Relaxed structures from a DFT study of Si on Se's site in As2Se3 (P21/c)

They can include metastable forms and reference structures, such as a clean host or a free molecule. Learned potentials proposed many of the starting structures, and made any amorphous part.

A periodic cell (As24Se35Si, charge +2), relaxed in DD-RSH-CAM:
60
Lattice="0 9.9959 0 0.1042 0 12.0943 12.9675 0 0.0064" pbc="T T T"
As 8.155 6.77 0.143
As 12.479 6.804 0.137
As 3.894 6.88 0.085
Se 0.133 8.839 1.194
Se 8.825 8.769 1.23
Se 4.569 8.869 1.194
Se 6.224 1.975 1.519
Se 1.795 2.176 1.489
Se 6.611 5.905 1.802
Se 10.953 5.899 1.797
Se 2.378 6.021 1.753
Se 10.787 1.595 2.076
As 1.744 8.071 2.816
As 6.063 7.987 2.864
As 10.386 7.955 2.873
As 0.793 3.696 3.05
As 4.893 3.052 3.244
As 8.895 2.726 3.252
Si 11.993 2.324 3.841
Se 4.289 0.935 4.191
Se 8.388 0.691 4.36
Se 0.379 7.054 4.543
Se 8.986 6.937 4.576
Se 4.639 6.994 4.555
Se 6.55 3.714 4.884
Se 10.429 3.72 4.942
Se 2.188 3.851 4.95
As 2.759 1.715 5.88
As 6.879 1.626 6.001
As 11.266 1.59 5.983
As 6.055 8.149 6.167
As 1.724 8.227 6.192
As 10.361 8.167 6.165
Se 11.035 6.164 7.239
Se 6.684 6.133 7.259
Se 2.365 6.216 7.269
Se 12.734 2.8 7.46
Se 4.098 2.9 7.51
Se 8.379 2.771 7.562
Se 4.557 9.049 7.845
Se 8.846 9.004 7.871
Se 0.164 9.071 7.855
As 8.259 6.927 8.896
As 3.931 7 8.911
As 12.591 6.978 8.896
As 11.313 1.907 9.235
As 7.144 1.708 9.313
As 2.728 1.952 9.275
Se 10.632 4.08 10.05
Se 2.159 4.085 10.195
Se 6.842 3.911 10.397
Se 6.912 7.985 10.615
Se 11.18 7.962 10.609
Se 2.571 8.059 10.607
Se 4.355 1.233 10.924
Se 12.9 1.239 10.915
Se 8.751 1.112 11.004
As 8.999 3.407 11.657
As 0.593 3.313 11.869
As 5.022 3.222 12.013

A periodic cell (As24Se35Si, charge +1, net moment 1 μB), relaxed in DD-RSH-CAM:
60
Lattice="0 9.9959 0 0.1042 0 12.0943 12.9675 0 0.0064" pbc="T T T"
As 8.171 6.763 0.128
As 12.489 6.784 0.138
As 3.929 6.86 0.095
Se 0.173 8.816 1.192
Se 8.823 8.79 1.197
Se 4.586 8.867 1.188
Se 6.215 2.075 1.423
Se 1.804 2.137 1.51
Se 6.631 5.913 1.804
Se 10.953 5.902 1.793
Se 2.412 6 1.764
Se 10.884 1.533 2.12
As 10.372 7.973 2.846
As 1.78 8.055 2.817
As 6.097 8.002 2.852
As 0.794 3.656 3.067
As 8.965 2.664 3.225
As 4.907 3.073 3.184
Si 12.05 2.26 3.907
Se 4.294 0.968 4.16
Se 8.421 0.677 4.4
Se 4.67 7.008 4.546
Se 0.404 7.052 4.544
Se 8.99 6.939 4.558
Se 6.59 3.734 4.807
Se 10.465 3.68 4.946
Se 2.196 3.86 4.955
As 2.753 1.718 5.857
As 6.897 1.687 5.999
As 11.301 1.577 6.052
As 1.762 8.214 6.192
As 6.066 8.175 6.164
As 10.361 8.161 6.16
Se 6.698 6.145 7.229
Se 11.047 6.153 7.228
Se 2.383 6.196 7.27
Se 12.748 2.814 7.511
Se 4.075 2.864 7.528
Se 8.328 2.833 7.598
Se 0.19 9.05 7.846
Se 4.568 9.042 7.856
Se 8.862 8.994 7.868
As 8.266 6.911 8.888
As 3.967 6.975 8.901
As 12.598 6.961 8.888
As 2.66 1.895 9.26
As 6.975 1.865 9.339
As 11.326 1.924 9.289
Se 10.784 4.095 10.144
Se 2.093 4.035 10.178
Se 6.334 4.012 10.191
Se 2.594 8.01 10.603
Se 6.912 7.964 10.604
Se 11.203 7.954 10.609
Se 4.195 1.18 10.969
Se 12.903 1.188 10.95
Se 8.636 1.293 11.006
As 9.22 3.426 11.82
As 0.572 3.267 11.899
As 4.86 3.257 11.932

A periodic cell (As24Se35Si), relaxed in DD-RSH-CAM:
60
Lattice="0 9.9959 0 0.1042 0 12.0943 12.9675 0 0.0064" pbc="T T T"
As 3.774 6.765 0.148
As 8.113 6.77 0.151
As 12.448 6.848 0.177
Se 4.449 8.807 1.168
Se 8.723 8.817 1.195
Se 0.141 8.889 1.201
Se 1.914 2.077 1.333
Se 6.192 2.126 1.469
Se 10.569 2.066 1.489
Se 6.589 5.941 1.847
Se 2.245 5.979 1.849
Se 10.926 6.009 1.867
As 6.002 8.038 2.841
As 0.348 2.936 2.937
As 1.688 8.088 2.863
As 10.29 8.087 2.867
As 4.841 3.065 3.233
As 9.183 3.062 3.232
Se 4.323 0.897 4.118
Se 8.56 0.948 4.173
Si 0.465 1.227 4.598
Se 4.63 7.033 4.574
Se 0.29 7.073 4.563
Se 8.947 7.062 4.599
Se 6.421 3.794 4.885
Se 10.734 3.8 4.881
Se 1.687 3.403 4.967
As 7.08 1.746 5.911
As 11.43 1.742 5.909
As 2.899 1.468 5.955
As 1.689 8.219 6.179
As 6.025 8.205 6.194
As 10.344 8.237 6.216
Se 2.317 6.153 7.193
Se 6.689 6.171 7.234
Se 10.996 6.192 7.251
Se 4.202 2.94 7.482
Se 8.445 2.943 7.535
Se 12.708 2.87 7.596
Se 4.5 9.012 7.893
Se 0.191 9.058 7.892
Se 8.822 9.062 7.912
As 3.875 6.906 8.869
As 8.237 6.958 8.902
As 12.556 6.968 8.91
As 2.796 1.972 9.194
As 11.287 1.942 9.296
As 7.041 1.981 9.261
Se 2.198 4.091 10.126
Se 6.479 4.089 10.25
Se 10.729 4.064 10.262
Se 2.517 7.94 10.596
Se 6.835 7.944 10.618
Se 11.175 7.999 10.622
Se 4.311 1.229 10.912
Se 12.935 1.244 10.904
Se 8.568 1.222 10.971
As 0.67 3.309 11.832
As 4.917 3.293 11.925
As 9.251 3.266 11.987

A periodic cell (As24Se35Si, charge -1, net moment 1 μB), relaxed in DD-RSH-CAM:
60
Lattice="0 9.9959 0 0.1042 0 12.0943 12.9675 0 0.0064" pbc="T T T"
As 12.419 6.691 0.167
As 3.725 6.844 0.186
As 8.104 6.758 0.168
Se 8.817 8.79 1.197
Se 12.953 8.793 1.16
Se 4.445 8.886 1.186
Se 6.182 2.133 1.438
Se 1.868 2.141 1.454
Se 10.901 5.844 1.843
Se 6.541 5.98 1.849
Se 2.219 6.095 1.891
Se 11.111 1.226 2.361
As 5.989 8.089 2.848
As 10.346 7.958 2.86
As 1.537 8.23 2.889
As 4.845 3.111 3.195
As 0.526 3.16 3.212
As 9.36 2.623 3.27
Si 12.831 0.978 4.001
Se 4.261 1.01 4.186
Se 8.419 0.737 4.446
Se 8.925 6.992 4.583
Se 0.256 7.074 4.59
Se 4.582 7.122 4.571
Se 6.496 3.803 4.802
Se 2.112 3.876 4.854
Se 10.522 3.7 5.011
As 11.435 1.664 5.907
As 2.732 1.825 5.874
As 6.912 1.779 5.987
As 5.99 8.246 6.208
As 10.304 8.22 6.176
As 1.601 8.3 6.197
Se 6.614 6.195 7.241
Se 10.961 6.182 7.23
Se 2.312 6.263 7.22
Se 12.837 2.864 7.472
Se 4.085 2.976 7.531
Se 8.344 2.957 7.577
Se 8.803 9.028 7.9
Se 0.077 9.061 7.916
Se 4.479 9.088 7.905
As 8.2 6.936 8.897
As 12.517 6.934 8.902
As 3.848 7.004 8.913
As 2.669 1.989 9.238
As 11.407 1.973 9.201
As 7.021 1.967 9.323
Se 10.81 4.12 10.112
Se 2.097 4.108 10.191
Se 6.368 4.078 10.24
Se 11.126 7.888 10.64
Se 2.454 8.004 10.625
Se 6.85 7.957 10.637
Se 4.211 1.236 10.924
Se 12.937 1.242 10.914
Se 8.671 1.324 10.982
As 0.607 3.287 11.937
As 4.851 3.285 11.946
As 9.353 3.4 11.858

A periodic cell (As24Se35Si, charge -2), relaxed in DD-RSH-CAM:
60
Lattice="0 9.9959 0 0.1042 0 12.0943 12.9675 0 0.0064" pbc="T T T"
As 3.559 6.67 0.204
As 8.072 6.709 0.186
As 12.635 6.793 0.377
Se 4.326 8.741 1.159
Se 8.729 8.746 1.22
Se 12.716 9.021 1.241
Se 2.102 2.085 1.326
Se 10.589 1.947 1.444
Se 6.244 2.062 1.49
Se 1.902 6.019 1.754
Se 6.526 5.925 1.879
Se 11.014 5.926 1.992
As 5.88 8.042 2.821
As 10.27 8.008 2.917
As 0.636 3.032 3.006
As 1.214 8.879 3.126
As 9.264 2.938 3.209
As 4.82 3.026 3.2
Se 4.239 0.871 4.071
Se 8.518 0.882 4.196
Si 0.552 0.989 4.255
Se 8.895 6.96 4.627
Se 4.517 7.085 4.586
Se 0.155 7.315 4.661
Se 10.927 3.517 4.832
Se 2.086 3.724 4.829
Se 6.444 3.807 4.803
As 2.485 1.513 5.657
As 11.629 1.436 5.802
As 7.014 1.786 5.9
As 5.958 8.212 6.201
As 10.281 8.158 6.233
As 1.609 8.288 6.329
Se 2.334 6.192 7.198
Se 10.908 6.124 7.293
Se 6.58 6.179 7.27
Se 12.841 2.735 7.455
Se 8.482 2.913 7.48
Se 4.457 3.216 7.577
Se 4.465 9.046 7.917
Se 8.739 9.029 7.899
Se 0.082 9.006 8.042
As 3.858 6.936 8.914
As 8.188 6.938 8.914
As 12.419 6.897 9.023
As 3.033 2.116 9.051
As 7.006 2.063 9.211
As 11.479 1.861 9.261
Se 10.85 3.979 10.214
Se 2.323 4.14 10.166
Se 6.657 4.135 10.352
Se 2.451 7.951 10.608
Se 6.8 7.899 10.661
Se 11.06 7.891 10.696
Se 8.597 1.171 10.859
Se 0.161 1.266 10.879
Se 4.435 1.262 10.864
As 9.312 3.165 11.912
As 0.829 3.343 11.869
As 5.013 3.281 11.952

A periodic cell (As24Se35Si, charge -1, net moment 1 μB), relaxed in DD-RSH-CAM:
60
Lattice="0 9.9959 0 0.1042 0 12.0943 12.9675 0 0.0064" pbc="T T T"
As 3.55 6.692 0.232
As 8.058 6.705 0.194
As 12.61 6.866 0.391
Se 8.7 8.738 1.238
Se 4.354 8.754 1.177
Se 2.105 2.068 1.313
Se 12.751 9.075 1.307
Se 10.584 2.009 1.43
Se 6.29 2.085 1.423
Se 1.901 6.054 1.789
Se 6.514 5.897 1.882
Se 10.999 5.928 1.977
As 5.888 8.012 2.841
As 10.251 7.997 2.925
As 0.657 2.999 3.005
As 4.888 3.082 3.128
As 9.287 2.998 3.218
As 1.28 8.82 3.162
Se 4.25 0.944 4.022
Se 8.56 0.903 4.139
Si 0.601 0.976 4.297
Se 8.896 6.936 4.635
Se 4.494 7.049 4.583
Se 2.11 3.876 4.724
Se 0.151 7.294 4.675
Se 10.958 3.526 4.849
Se 6.435 3.785 4.83
As 2.646 1.748 5.641
As 11.69 1.456 5.838
As 7.061 1.727 5.853
As 5.941 8.162 6.197
As 10.266 8.161 6.234
As 1.599 8.286 6.333
Se 2.277 6.204 7.242
Se 6.567 6.138 7.276
Se 10.922 6.148 7.317
Se 8.508 2.85 7.455
Se 12.888 2.764 7.484
Se 4.194 2.97 7.493
Se 4.447 9.022 7.913
Se 8.705 9.005 7.897
Se 0.088 9.038 8.047
As 3.833 6.939 8.942
As 8.163 6.918 8.924
As 12.422 6.94 9.049
As 7.113 1.919 9.203
As 2.845 1.96 9.168
As 11.478 1.885 9.258
Se 2.258 4.08 10.128
Se 6.593 4.04 10.194
Se 10.861 4.013 10.202
Se 2.437 7.969 10.629
Se 6.781 7.881 10.67
Se 11.059 7.942 10.721
Se 0.099 1.228 10.914
Se 4.396 1.206 10.862
Se 8.682 1.158 10.877
As 9.323 3.209 11.895
As 0.792 3.31 11.88
As 5.021 3.259 11.877
